Relaxed structures: HgCrF6

One point defect at a time was put into HgCrF6: Cr vacancy; Ar interstitial. The perfect cell has 32 atoms. Its lattice was held, and the atoms relaxed.

HgCrF6 (R-3), spin-polarized, relaxed in r2SCAN:
{"group": "R-3", "cell": {"a": 5.126, "c": 14.26}, "sites": [["Cr", "3b", 0, 0, 0.5], ["F", "18f", 0.0169, 0.2982, 0.4257], ["Hg", "3a", 0, 0, 0]]}

HgCrF6 (R-3), spin-polarized, relaxed in PBEsol:
{"group": "R-3", "cell": {"a": 5.164, "c": 14.241}, "sites": [["Cr", "3b", 0, 0, 0.5], ["F", "18f", 0.0088, 0.2925, 0.4259], ["Hg", "3a", 0, 0, 0]]}

HgCrF6 (R-3), spin-polarized, relaxed in r2SCAN+rVV10:
{"group": "R-3", "cell": {"a": 5.034, "c": 14.158}, "sites": [["Cr", "3b", 0, 0, 0.5], ["F", "18f", 0.0243, 0.6362, 0.0919], ["Hg", "3a", 0, 0, 0]]}

A neutral Cr vacancy in HgCrF6 (R-3), 32-atom cell, spin-polarized, relaxed in r2SCAN:
{"group": "R-3", "cell": {"a": 10.251, "c": 14.26}, "sites": [["Cr", "9d", 0, 0.5, 0.5], ["F", "18f", 0.0015, 0.7, 0.1146], ["F", "18f", 0.0042, 0.1806, 0.4089], ["F", "18f", 0.0293, 0.821, 0.9192], ["F", "18f", 0.067, 0.1794, 0.7589], ["Hg", "3a", 0, 0, 0], ["Hg", "9e", 0, 0.5, 0]]}

A neutral Cr vacancy in HgCrF6 (R-3), 32-atom cell, spin-polarized, relaxed in PBEsol:
{"group": "R-3", "cell": {"a": 10.329, "c": 14.241}, "sites": [["Cr", "9d", 0, 0.5, 0.5], ["F", "18f", 0.0005, 0.695, 0.1189], ["F", "18f", 0.0042, 0.8125, 0.5955], ["F", "18f", 0.0363, 0.827, 0.9213], ["F", "18f", 0.0661, 0.1797, 0.7598], ["Hg", "3a", 0, 0, 0], ["Hg", "9e", 0, 0.5, 0]]}

A neutral Cr vacancy in HgCrF6 (R-3), 32-atom cell, spin-polarized, relaxed in r2SCAN+rVV10:
{"group": "R-3", "cell": {"a": 10.067, "c": 14.158}, "sites": [["Cr", "9d", 0, 0.5, 0.5], ["F", "18f", 0.0063, 0.7068, 0.1134], ["F", "18f", 0.0077, 0.1753, 0.4119], ["F", "18f", 0.0238, 0.8146, 0.9192], ["F", "18f", 0.069, 0.1765, 0.7579], ["Hg", "3a", 0, 0, 0], ["Hg", "9e", 0, 0.5, 0]]}

A neutral Ar interstitial in HgCrF6 (R-3), 32-atom cell, spin-polarized, relaxed in r2SCAN:
{"group": "R3", "cell": {"a": 10.251, "c": 14.26}, "sites": [["Ar", "3a", 0, 0, 0.2222], ["Cr", "3a", 0, 0, 0.9908], ["Cr", "9b", 0.1208, 0.3524, 0.336], ["F", "9b", 0.0065, 0.5712, 0.9097], ["F", "9b", 0.0171, 0.3852, 0.4253], ["F", "9b", 0.0251, 0.8626, 0.0531], ["F", "9b", 0.0394, 0.2061, 0.592], ["F", "9b", 0.0732, 0.8612, 0.4106], ["F", "9b", 0.1216, 0.4021, 0.9547], ["F", "9b", 0.1541, 0.036, 0.9062], ["F", "9b", 0.173, 0.1356, 0.7229], ["Hg", "3a", 0, 0, 0.5037], ["Hg", "9b", 0.0435, 0.5875, 0.5109]]}

A neutral Ar interstitial in HgCrF6 (R-3), 32-atom cell, spin-polarized, relaxed in PBEsol:
{"group": "R3", "cell": {"a": 10.329, "c": 14.241}, "sites": [["Ar", "3a", 0, 0, 0.2248], ["Cr", "3a", 0, 0, 0.9914], ["Cr", "9b", 0.1288, 0.3527, 0.3352], ["F", "9b", 0.0054, 0.5789, 0.9077], ["F", "9b", 0.0198, 0.3816, 0.4241], ["F", "9b", 0.0282, 0.1952, 0.5933], ["F", "9b", 0.0301, 0.8703, 0.0555], ["F", "9b", 0.0708, 0.8614, 0.407], ["F", "9b", 0.1176, 0.4039, 0.9523], ["F", "9b", 0.156, 0.0439, 0.9096], ["F", "9b", 0.1763, 0.1445, 0.7255], ["Hg", "3a", 0, 0, 0.4993], ["Hg", "9b", 0.039, 0.5727, 0.5117]]}

A neutral Ar interstitial in HgCrF6 (R-3), 32-atom cell, spin-polarized, relaxed in r2SCAN+rVV10:
{"group": "R3", "cell": {"a": 10.067, "c": 14.158}, "sites": [["Ar", "3a", 0, 0, 0.2178], ["Cr", "3a", 0, 0, 0.9882], ["Cr", "9b", 0.1112, 0.3501, 0.3374], ["F", "9b", 0.0046, 0.5597, 0.9074], ["F", "9b", 0.0073, 0.3807, 0.4291], ["F", "9b", 0.0223, 0.8572, 0.0506], ["F", "9b", 0.0527, 0.2189, 0.5941], ["F", "9b", 0.0727, 0.8607, 0.4123], ["F", "9b", 0.1313, 0.4002, 0.9583], ["F", "9b", 0.1541, 0.0324, 0.9031], ["F", "9b", 0.1701, 0.1275, 0.7215], ["Hg", "3a", 0, 0, 0.5104], ["Hg", "9b", 0.0419, 0.5972, 0.5076]]}
